Computed properties of ScHf3ZrAlN2 (P3m1)

This crystal was derived from ScTi4AlN2 (P-6m2; itself made from Ti2AlN by substitution) by replacing Ti by Hf, then replacing 25% of the Hf by Zr in an ordered pattern.

Method
We optimised the atoms and lattice with plane-wave PBEsol in GPAW, keeping the symmetry. For comparison we relaxed it with the machine-learned potential SevenNet-l3i5.

Computing times, on virtual CPUs of a shared server
Method | k-points | One run
PBEsol (GPAW) | 13×13×3 | 2.3 min on 8 CPUs
SevenNet-l3i5 | n/a | under 1 s on 1 CPU
One run is the wall time to compute the 8-atom cell from scratch, at fixed geometry with those k-points, plus any analysis of its bands, orbitals and charges, which differs between methods.

The density of states is a broadened average over interpolated bands, and can be 20% or more from the value at the Fermi level itself.

Structure
The crystal is trigonal (P3m1). Its primitive cell in POSCAR format:
ScHf3ZrAlN2
1.0
3.2042 0 0
-1.6021 2.7749 0
0 0 14.8543
N Al Sc Zr Hf
2 1 1 1 3
Direct
0.6667 0.3333 0.7357
0.6667 0.3333 0.2632
0 0 0.4997
0.3333 0.6667 0.0018
0 0 0.8232
0.3333 0.6667 0.3465
0.3333 0.6667 0.6532
0 0 0.1767

Properties
Method | Formation energy (eV/atom) | Volume per atom (Å³) | Bulk modulus (GPa) | Density of states within 0.4 eV of E_F (states/eV per atom)
PBEsol | −1.063 | 16.51 | n/a | 0.65
SevenNet-l3i5 | −1.039 | 16.68 | 127 | n/a

It has no band gap in PBEsol, and the states at the Fermi level are mainly Hf d and Sc d.

Stability
At 0 K, SevenNet-l3i5 finds no imaginary vibration in a supercell of 32 atoms.